Fe3Co2Ni (P2/m)

The starting structure is that of CoFe (Pm-3m), with 1/3 of the Co replaced by Ni in one ordered arrangement.

How was it computed?
PBE: plane-wave DFT (VASP), gave the structure
MACE-MPA-0: machine-learned potential, relaxed for itself

Computing times, on virtual CPUs of a shared server
Method | k-points | One run
PBE (VASP) | 5×11×4 | 2.7 min on 8 CPUs
MACE-MPA-0 | n/a | under 1 s on 1 CPU
One run is the wall time to compute the 12-atom cell from scratch, at fixed geometry with those k-points, plus any analysis of its bands, orbitals and charges, which differs between methods.

The density of states is a broadened average over interpolated bands, and can be 20% or more from the value at the Fermi level itself. The spins were started parallel, and another order may lie lower. The k-mesh alone can make changes of about 3% in the density of states, so its trend here is hardly resolved.

Where are the atoms?
data_Fe3Co2Ni
_symmetry_space_group_name_H-M 'P2/m'
_symmetry_Int_Tables_number 10
_cell_length_a 6.253
_cell_length_b 2.83
_cell_length_c 8.061
_cell_angle_alpha 90
_cell_angle_beta 104.91
_cell_angle_gamma 90
loop_
_atom_site_label
_atom_site_fract_x
_atom_site_fract_y
_atom_site_fract_z
Fe1 0.3286 0 0.074
Fe2 0.0163 0 0.7508
Fe3 0.3451 0 0.5754
Co1 0.6559 0.5 0.1716
Co2 0 0.5 0
Co3 0 0.5 0.5
Ni1 0.3119 0.5 0.3159

What is known of its stability?
At 0 K, MACE-MPA-0 finds no imaginary vibration in a supercell of 24 atoms.

What does the calculation predict?
Property | PBE | MACE-MPA-0
Formation energy (eV/atom) | −0.017 | −0.010
Spin moment per atom (μB) | 2.06 | n/a
Volume per atom (Å³) | 11.49 | 11.70
Bulk modulus (GPa) | n/a | 191
Density of states within 0.4 eV of E_F (states/eV per atom) | 0.89 | n/a

It has no band gap in PBE, and the states at the Fermi level are mainly Fe d and Ni d.